Crystal record: AuCuAl (P3m1)

AuCuAl was derived from AuCuZn (P3m1) by replacing Zn by Al.

Structure relaxed by r2SCAN in our DFT code. Relaxed separately: the hybrid HSE06 (our DFT code).

Computing times, on virtual CPUs of a shared AMD EPYC server
Method | k-points | One run
r2SCAN (our DFT code) | 11×11×14 | 52 s on 1 CPU
r2SCAN+SOC (our DFT code) | 11×11×14 | 3.5 min on 2 CPUs
r2SCAN-L (VASP) | 11×11×14 | not given
HSE06 (our DFT code) | 9×9×11 | 44 s on 4 CPUs
HSEsol (our DFT code) | 9×9×11 | 43 s on 4 CPUs
One run is the wall time to compute the 3-atom cell from scratch, at fixed geometry with those k-points, plus any analysis of its bands, orbitals and charges, which differs between methods.

A machine-learned potential finds that this structure, once disturbed, distorts and gains at least 92 meV per atom. The plasma energy is the unscreened one, from the bands' slopes on the Fermi surface, which was sampled on a fine grid of its own, and not on the k-mesh. It is not the plasmon's energy, which is shifted by transitions between bands. Among metals that have been measured, Drude fits to optical data mostly come within 10% of such values for simple and noble metals. They are up to about 40% lower for transition metals and their compounds, and lower still for strongly correlated ones. The mean over directions is a root mean square. Spin-orbit coupling can matter with Au: in tests on metals with 5d elements, it lowered the plasma energy by 5% typically and 17% at most. The product ρλ of resistivity and mean free path follows from the Fermi surface alone, which was sampled on a fine grid of its own, and not on the k-mesh. It assumes one mean free path λ for all electrons, and gives neither ρ nor λ by itself. The smaller it is, the less resistivity a thin film's or wire's surfaces add. As a guide to real films it is rough: among metals that have been measured, fits to resistivity against thickness match it for some, and are larger for most, at times tenfold. The mean over directions is a harmonic one. Spin-orbit coupling can matter with Au: in tests on W and Pt, it raised ρλ by 10 to 25%. HSE06 tends to make a metal's bands too wide and its moments too large, so a GGA is often nearer to measurement.

data_AuCuAl
_symmetry_space_group_name_H-M 'P3m1'
_symmetry_Int_Tables_number 156
_cell_length_a 4.253
_cell_length_b 4.253
_cell_length_c 2.798
_cell_angle_alpha 90
_cell_angle_beta 90
_cell_angle_gamma 120
loop_
_atom_site_label
_atom_site_fract_x
_atom_site_fract_y
_atom_site_fract_z
Cu1 0 0 0.0576
Al1 0.6667 0.3333 0.7875
Au1 0.3333 0.6667 0.4667

At 0 K, PBEsol in our DFT code finds it unstable against strain.

Formation energy (eV/atom): r2SCAN gives −0.168, HSE06 gives −0.220
Volume per atom (Å³): r2SCAN gives 14.61, HSE06 gives 14.79
Drude plasma energy (mean over directions), in eV: r2SCAN gives 7.79
Resistivity times mean free path, ρλ (mean over directions), in 10⁻¹⁶ Ω m²: r2SCAN gives 9.74

It has no band gap in r2SCAN. It has none in HSE06 or HSEsol either.